Trigonal MoCo2Ir from first principles

MoCo2Ir was modelled from MoRu2Ir (P3m1; itself made from Ru by substitution) by replacing Ru by Co.

Structure relaxed by PBE in the program VASP. Relaxed separately: the machine-learned potential SevenNet-0.

Computing times, on virtual CPUs of a shared server
Method | k-points | One run
PBE (VASP) | 17×17×5 | 2.4 min on 2 CPUs
r2SCAN (VASP) | 17×17×5 | 8.3 min on 2 CPUs
SevenNet-0 | n/a | under 1 s on 1 CPU
One run is the wall time to compute the 4-atom cell from scratch, at fixed geometry with those k-points, plus any analysis of its bands, orbitals and charges, which differs between methods.

The plasma energy is the unscreened one, from the bands' slopes on the Fermi surface, which was sampled on a fine grid of its own, and not on the k-mesh. It is not the plasmon's energy, which is shifted by transitions between bands. Among metals that have been measured, Drude fits to optical data mostly come within 10% of such values for simple and noble metals. They are up to about 40% lower for transition metals and their compounds, and lower still for strongly correlated ones. The mean over directions is a root mean square. Spin-orbit coupling can matter with Ir: in tests on metals with 5d elements, it lowered the plasma energy by 5% typically and 17% at most. The spins were started parallel, and another order may lie lower.

data_MoCo2Ir
_symmetry_space_group_name_H-M 'P3m1'
_symmetry_Int_Tables_number 156
_cell_length_a 2.704
_cell_length_b 2.704
_cell_length_c 8.366
_cell_angle_alpha 90
_cell_angle_beta 90
_cell_angle_gamma 120
loop_
_atom_site_label
_atom_site_fract_x
_atom_site_fract_y
_atom_site_fract_z
Mo1 0.3333 0.6667 0.1175
Co1 0.3333 0.6667 0.6369
Co2 0.6667 0.3333 0.8632
Ir1 0.6667 0.3333 0.3824

Property | Method and value
Formation energy (eV/atom) | PBE gives 0.058, SevenNet-0 gives 0.006
Spin moment per atom (μB) | PBE gives 0.71
Volume per atom (Å³) | PBE gives 13.24, SevenNet-0 gives 13.12
Drude plasma energy (mean over directions), in eV | PBE gives 5.44

It has no band gap in PBE. In Quantum ESPRESSO, PBE gives a spin moment per atom of 0.79 μB.

At 0 K, SevenNet-0 finds no imaginary vibration in a supercell of 64 atoms. In PBE it is unstable against its elements.